Crystal record: Fe2Sn (Cmmm)

This crystal was derived from Fe2Al (P6/mmm) by replacing Al by In, then replacing In by Sn.

How was it computed?
Structure relaxed by PBEsol in the program VASP. Also run on that structure: r2SCAN+rVV10 (VASP). Relaxed separately: the machine-learned potential PET-OMat-S.

Computing times, on virtual CPUs of a shared server
Method | k-points | One run
PBEsol (VASP) | 14×9×5 | 2.9 min on 2 CPUs
r2SCAN+rVV10 (VASP) | 14×9×5 | 2.6 min on 6 CPUs
PET-OMat-S | n/a | under 1 s on 1 CPU
One run is the wall time to compute the 6-atom cell from scratch, at fixed geometry with those k-points, plus any analysis of its bands, orbitals and charges, which differs between methods.

A machine-learned potential finds that this structure, once disturbed, distorts and gains at least 82 meV per atom. The density of states is a broadened average over interpolated bands, and can be 20% or more from the value at the Fermi level itself. Bulk Fe2Sn was computed with one antiparallel order, which can lower its symmetry. At its relaxed geometry under PBEsol, the parallel order ends within 15 meV per magnetic atom, so the true order is left open.

What does the calculation predict?
Method | Formation energy (eV/atom) | Volume per atom (Å³) | Density of states within 0.4 eV of E_F (states/eV per atom)
PBEsol | 0.270 | 13.95 | 1.05
PET-OMat-S | 0.274 | 15.17 | n/a
r2SCAN+rVV10 | n/a | n/a | 0.77

It has no band gap in PBEsol, and the states at the Fermi level are mainly Fe d.

What is known of its stability?
At 0 K, PET-OMat-S finds it unstable, with imaginary vibration at the zone centre (down to 168i cm⁻¹). In PBEsol it is unstable against its elements.

Where are the atoms?
{"space_group": "Cmmm (No. 65)", "abc_angstrom": [4.012, 7.088, 2.943], "angles": [90, 90, 90], "sites": [["Sn", "2a", 0, 0, 0], ["Fe", "4j", 0, 0.3313, 0.5]]}